Relaxed structures: HfSi5N8

In HfSi5N8, one Si atom in 15 (site 5 of 5) was replaced by Ga, Ce or Bi. All runs used one cell of 42 atoms, in which the atoms and the lattice relaxed.

Ga substituting for Si (site 5 of 5) in HfSi5N8 (Pm), 1 in 15, spin-polarized, relaxed in PBE:
42
Lattice="-7.9285 0 0.1064 -3.8704 0 -6.8758 0 -9.0566 0" pbc="T T T"
N -6.346 0 -6.741
Hf -6.431 -7.528 -5.599
Hf -6.418 -4.528 -5.606
Hf -6.431 -1.529 -5.599
Si -9.583 -7.549 -5.214
Si -9.569 -4.528 -5.22
Si -9.583 -1.508 -5.214
N -10.411 -6.033 -4.788
N -10.411 -3.024 -4.788
N -10.428 0 -4.771
N -4.757 -7.529 -4.451
N -4.757 -1.528 -4.451
N -8.057 -7.557 -4.38
N -8.045 -4.528 -4.374
N -4.755 -4.528 -4.436
N -8.057 -1.5 -4.38
Si -4.006 -6.034 -3.997
Si -4.006 -3.023 -3.997
Si -4.052 0 -4.014
Si -7.735 -7.52 -2.659
Si -7.718 -4.528 -2.656
Si -7.735 -1.537 -2.659
N -4.087 0 -2.27
N -6.821 -6.025 -2.193
N -3.92 -6.035 -2.232
N -6.821 -3.032 -2.193
N -3.92 -3.021 -2.232
N -6.926 0 -2.152
N -1.376 -7.407 -2.104
N -1.409 -4.528 -2.08
N -1.376 -1.649 -2.104
Si -2.252 -6.011 -1.656
Si -2.252 -3.046 -1.656
Ga -2.247 0 -1.714
Si -5.359 -6.038 -1.154
Si -5.359 -3.019 -1.154
Si -5.438 0 -1.154
N -5.414 -7.546 -0.138
N -5.38 -4.528 -0.14
N -5.414 -1.511 -0.138
N -2.488 -6.021 0.027
N -2.488 -3.036 0.027

Ce substituting for Si (site 5 of 5) in HfSi5N8 (Pm), 1 in 15, relaxed in PBE:
42
Lattice="-8.0503 0 0.0738 -3.9574 0 -6.7959 0 -9.2076 0" pbc="T T T"
N -6.649 -6.081 -6.735
N -6.649 -3.127 -6.735
N -6.65 0 -6.723
Hf -6.626 -7.656 -5.571
Hf -6.626 -1.551 -5.571
Hf -6.545 -4.604 -5.471
Si -9.75 -7.661 -5.168
Si -9.712 -4.604 -5.169
Si -9.75 -1.547 -5.168
N -10.56 -6.133 -4.754
N -10.56 -3.075 -4.754
N -10.628 0 -4.671
N -4.867 -7.622 -4.538
N -4.867 -1.585 -4.538
N -4.787 -4.604 -4.429
N -8.23 -7.694 -4.309
N -8.201 -4.604 -4.298
N -8.23 -1.514 -4.309
Si -4.276 0 -4.089
Si -4.07 -6.134 -4.007
Si -4.07 -3.073 -4.007
Si -7.787 -7.563 -2.624
Si -7.814 -4.604 -2.601
Si -7.787 -1.644 -2.624
N -4.381 0 -2.357
N -3.925 -6.177 -2.244
N -6.825 -6.093 -2.23
N -6.825 -3.115 -2.23
N -3.925 -3.031 -2.244
N -7.152 0 -2.088
N -1.385 -4.604 -1.956
Ce -2.214 0 -2.016
N -1.21 -7.302 -1.896
N -1.21 -1.905 -1.896
Si -2.282 -6.035 -1.588
Si -2.282 -3.172 -1.588
Si -5.381 -6.134 -1.163
Si -5.381 -3.074 -1.163
Si -5.606 0 -1.161
N -5.521 -7.677 -0.158
N -5.448 -4.604 -0.168
N -5.521 -1.53 -0.158

Bi substituting for Si (site 5 of 5) in HfSi5N8 (Pm), 1 in 15, spin-polarized, relaxed in PBE:
42
Lattice="-8.0306 0 0.0971 -3.9278 0 -6.8132 0 -9.1879 0" pbc="T T T"
N -6.601 -6.074 -6.746
N -6.601 -3.114 -6.746
N -6.58 0 -6.714
Hf -6.602 -7.633 -5.566
Hf -6.602 -1.554 -5.566
Hf -6.521 -4.594 -5.483
Si -9.718 -7.648 -5.171
Si -9.683 -4.594 -5.171
Si -9.718 -1.54 -5.171
N -10.53 -6.121 -4.751
N -10.53 -3.067 -4.751
N -10.601 0 -4.731
N -4.846 -7.606 -4.532
N -4.846 -1.582 -4.532
N -4.776 -4.594 -4.427
N -8.205 -7.679 -4.306
N -8.172 -4.594 -4.299
N -8.205 -1.508 -4.306
Si -4.229 0 -4.105
Si -4.052 -6.122 -4.008
Si -4.052 -3.066 -4.008
Si -7.761 -7.572 -2.627
Si -7.789 -4.594 -2.602
Si -7.761 -1.616 -2.627
N -4.37 0 -2.369
N -3.913 -6.153 -2.242
N -6.817 -6.088 -2.219
N -6.817 -3.1 -2.219
N -3.913 -3.035 -2.242
N -7.076 0 -2.105
N -1.374 -4.594 -1.966
Bi -2.244 0 -1.951
N -1.175 -7.292 -1.856
N -1.175 -1.896 -1.856
Si -2.278 -6.023 -1.586
Si -2.278 -3.165 -1.586
Si -5.366 -6.121 -1.157
Si -5.366 -3.067 -1.157
Si -5.573 0 -1.138
N -5.436 -4.594 -0.155
N -5.488 -7.657 -0.145
N -5.488 -1.531 -0.145
